Relaxed structures: AuCoS2

In AuCoS2, every Co atom was replaced by Cr, Mn, Ni or Rh. Each began in the structure of AuCoS2, and the atoms and the lattice relaxed within its symmetry.

AuCoS2 (P2/c), relaxed in vdW-DF3-opt1 (Quantum ESPRESSO):
{"group": "P2/c", "cell": {"a": 6.779, "b": 3.321, "c": 5.832, "beta": 97.91}, "sites": [["Au", "2b", 0.5, 0.5, 0], ["Co", "2e", 0, 0.2462, 0.25], ["S", "4g", 0.1683, 0.2675, 0.9469]]}

AuCoS2 (P2/c), relaxed in r2SCAN50 (our DFT code):
{"group": "P2/c", "cell": {"a": 6.772, "b": 3.357, "c": 5.905, "beta": 97.99}, "sites": [["Au", "2b", 0.5, 0.5, 0], ["Co", "2e", 0, 0.252, 0.25], ["S", "4g", 0.1731, 0.2666, 0.9473]]}

AuCoS2 (P2/c), relaxed in HSE06 (our DFT code):
{"group": "P2/c", "cell": {"a": 6.774, "b": 3.362, "c": 5.903, "beta": 98.06}, "sites": [["Au", "2b", 0.5, 0.5, 0], ["Co", "2e", 0, 0.249, 0.25], ["S", "4g", 0.1702, 0.269, 0.9471]]}

AuCoS2 (P2/c), relaxed in optB88-vdW (SIESTA):
{"group": "P2/c", "cell": {"a": 6.93, "b": 3.357, "c": 5.924, "beta": 97.85}, "sites": [["Au", "2b", 0.5, 0.5, 0], ["Co", "2e", 0, 0.2489, 0.25], ["S", "4g", 0.1685, 0.2651, 0.9475]]}

AuCrS2 (P2/c), spin-polarized, not the ground state, relaxed in r2SCAN (our DFT code):
{"group": "P2/c", "cell": {"a": 6.946, "b": 3.554, "c": 6.162, "beta": 98.65}, "sites": [["Au", "2b", 0.5, 0.5, 0], ["Cr", "2e", 0, 0.2544, 0.25], ["S", "4g", 0.1844, 0.2618, 0.9496]]}

AuCrS2 (P2/c), spin-polarized, not the ground state, relaxed in HSE06 (our DFT code):
{"group": "P2/c", "cell": {"a": 6.929, "b": 3.561, "c": 6.201, "beta": 98.75}, "sites": [["Au", "2b", 0.5, 0.5, 0], ["Cr", "2e", 0, 0.2539, 0.25], ["S", "4g", 0.1833, 0.2625, 0.9499]]}

AuMnS2 (P2/c), spin-polarized, relaxed in r2SCAN (our DFT code) (doubtful):
{"group": "P2/c", "cell": {"a": 6.934, "b": 3.65, "c": 6.179, "beta": 96.8}, "sites": [["Au", "2b", 0.5, 0.5, 0], ["Mn", "2e", 0, 0.2656, 0.25], ["S", "4g", 0.1903, 0.2526, 0.9489]]}

AuNiS2 (P2/c), relaxed in HSE06 (our DFT code):
{"group": "P2/c", "cell": {"a": 6.772, "b": 3.438, "c": 5.861, "beta": 94.96}, "sites": [["Au", "2b", 0.5, 0.5, 0], ["Ni", "2e", 0, 0.2543, 0.25], ["S", "4g", 0.1749, 0.2648, 0.9434]]}

AuRhS2 (P2/c), relaxed in vdW-DF3-opt1 (Quantum ESPRESSO):
{"group": "P2/c", "cell": {"a": 6.828, "b": 3.537, "c": 6.133, "beta": 98.35}, "sites": [["Au", "2b", 0.5, 0.5, 0], ["Rh", "2e", 0, 0.251, 0.25], ["S", "4g", 0.1769, 0.2655, 0.947]]}

AuRhS2 (P2/c), relaxed in r2SCAN (our DFT code):
{"group": "P2/c", "cell": {"a": 6.821, "b": 3.556, "c": 6.168, "beta": 98.3}, "sites": [["Au", "2b", 0.5, 0.5, 0], ["Rh", "2e", 0, 0.252, 0.25], ["S", "4g", 0.1774, 0.2677, 0.9468]]}

AuRhS2 (P2/c), relaxed in r2SCAN50 (our DFT code):
{"group": "P2/c", "cell": {"a": 6.771, "b": 3.518, "c": 6.144, "beta": 98.28}, "sites": [["Au", "2b", 0.5, 0.5, 0], ["Rh", "2e", 0, 0.2518, 0.25], ["S", "4g", 0.1763, 0.2687, 0.947]]}

AuRhS2 (P2/c), relaxed in HSE06 (our DFT code):
{"group": "P2/c", "cell": {"a": 6.792, "b": 3.549, "c": 6.183, "beta": 98.45}, "sites": [["Au", "2b", 0.5, 0.5, 0], ["Rh", "2e", 0, 0.2507, 0.25], ["S", "4g", 0.1752, 0.2687, 0.9472]]}

AuRhS2 (P2/c), relaxed in optB88-vdW (SIESTA):
{"group": "P2/c", "cell": {"a": 6.98, "b": 3.56, "c": 6.213, "beta": 98.39}, "sites": [["Au", "2b", 0.5, 0.5, 0], ["Rh", "2e", 0, 0.2534, 0.25], ["S", "4g", 0.1775, 0.2631, 0.9484]]}

AuRhS2 (P2/c), held on the lattice of AuCoS2, relaxed in PBEsol (our DFT code):
{"group": "P2/c", "cell": {"a": 6.717, "b": 3.312, "c": 5.813, "beta": 98.11}, "sites": [["Au", "2b", 0.5, 0.5, 0], ["Rh", "2e", 0, 0.2526, 0.25], ["S", "4g", 0.1842, 0.2572, 0.9501]]}

AuRhS2 (P2/c), held on the lattice of AuCoS2, relaxed in r2SCAN (our DFT code):
{"group": "P2/c", "cell": {"a": 6.784, "b": 3.361, "c": 5.88, "beta": 97.94}, "sites": [["Au", "2b", 0.5, 0.5, 0], ["Rh", "2e", 0, 0.2531, 0.25], ["S", "4g", 0.1839, 0.2597, 0.9487]]}

AuRhS2 (P2/c), held on the lattice of AuCoS2, relaxed in HSE06 (our DFT code):
{"group": "P2/c", "cell": {"a": 6.775, "b": 3.362, "c": 5.904, "beta": 98.06}, "sites": [["Au", "2b", 0.5, 0.5, 0], ["Rh", "2e", 0, 0.2515, 0.25], ["S", "4g", 0.1818, 0.2616, 0.9491]]}
